Crystal record: IrNi2Si6 (I4/mmm)

IrNi2Si6 was built from CoNi2Si6 (I4/mmm; itself made from NiSi2 by substitution) by replacing Co by Ir.

How was it computed?
PBE: plane-wave DFT (VASP), gave the structure
SevenNet-l3i5: machine-learned potential, relaxed for itself
r2SCAN+rVV10: meta-GGA DFT (VASP), relaxed for itself

Computing times, on virtual CPUs of a shared server
Method | k-points | One run
PBE (VASP) | 8×8×8 | 2 min on 1 CPU
r2SCAN+rVV10 (VASP) | 8×8×8 | 3.6 min on 8 CPUs
SevenNet-l3i5 | n/a | 1.4 s on 1 CPU
One run is the wall time to compute the 9-atom cell from scratch, at fixed geometry with those k-points, plus any analysis of its bands, orbitals and charges, which differs between methods.

The density of states is a broadened average over interpolated bands, and can be 20% or more from the value at the Fermi level itself. The properties listed below are for a state with no moment on Ni.

Where are the atoms?
The crystal is tetragonal (I4/mmm). Its primitive cell in POSCAR format:
IrNi2Si6
1.0
0 0 -3.9193
0 -3.9193 0
-8.2628 1.9597 -1.9597
Si Ir Ni
6 1 2
Direct
0.5895 0.9105 0.8211
0.75 0.75 0.5
0.25 0.25 0.5
0.4105 0.0895 0.1789
0.9105 0.5895 0.1789
0.0895 0.4105 0.8211
0 0 0
0.6722 0.3278 0.6556
0.3278 0.6722 0.3444

What is known of its stability?
At 0 K, SevenNet-l3i5 finds no imaginary vibration in a supercell of 36 atoms.

What does the calculation predict?
Formation energy (eV/atom): PBE gives −0.420, SevenNet-l3i5 gives −0.425
Volume per atom (Å³): PBE gives 14.10, SevenNet-l3i5 gives 14.12, r2SCAN+rVV10 gives 13.65
Bulk modulus (GPa): SevenNet-l3i5 gives 166
Density of states at E_F (states/eV per atom): PBE gives 0.18, r2SCAN+rVV10 gives 0.15

It has no band gap in PBE.